In2GaAl3P6 (P31m)

In2GaAl3P6 was derived from InAlP2 (P3m1; itself made from InP by substitution) by replacing 33.3% of the In by Ga in an ordered pattern.

Our DFT code relaxed the cell in PBEsol, with our DFT code's soft PAW datasets, plane waves to 420 eV, Gaussian smearing of 0.02 eV. That geometry also served for the hybrid HSE03 (VASP). A copy was also relaxed with the machine-learned potential PET-MAD-S 1.6.

Computing times, on virtual CPUs of a shared Intel Xeon (Granite Rapids) server
Method | k-points | One run
PBEsol (our DFT code) | 4×4×4 | 39 s on 1 CPU
TPSS (VASP) | 4×4×4 | not given
HSE03 (VASP) | 2×2×2 | not given
PET-MAD-S 1.6 | n/a | under 1 s on 1 CPU
One run is the wall time to compute the 12-atom cell from scratch, at fixed geometry with those k-points, plus any analysis of its bands, orbitals and charges, which differs between methods.

The HSE03 k-mesh misses a band edge, which was reached by a step of 0.12 eV along the PBEsol bands. The formation energy's elemental references include orthorhombic P.

The crystal is trigonal (P31m). Its primitive cell in extended XYZ format, in Å:
12
Lattice="0 0 6.486 0 6.8409 0 -5.9244 -3.4205 0" pbc="T T T"
Al -5.894 -3.403 3.236
Al -3.95 -0.036 3.236
Al -2.006 3.438 3.236
P -5.815 -3.357 5.605
P -3.95 -0.127 5.605
P -2.085 3.484 5.605
P -3.95 -2.28 2.383
P -1.975 1.14 2.556
P 0 4.561 2.556
Ga -3.95 -2.28 0.006
In -1.975 1.14 0.014
In 0 4.561 0.014

Band gap (eV): PBEsol gives 1.43, HSE03 gives 2.09
Formation energy (eV/atom): PBEsol gives −0.410, PET-MAD-S 1.6 gives −0.559
Volume per atom (Å³): PBEsol gives 21.91, PET-MAD-S 1.6 gives 22.10
Bulk modulus (GPa): PBEsol gives 79, PET-MAD-S 1.6 gives 75

In PBEsol the gap is indirect; the valence edge is mainly P p.

At 0 K, PBEsol finds no imaginary vibration at the zone centre. Its PBEsol energy of mixing from InAlP2 and GaAlP2 in the P3m1 structure is −5 meV/atom.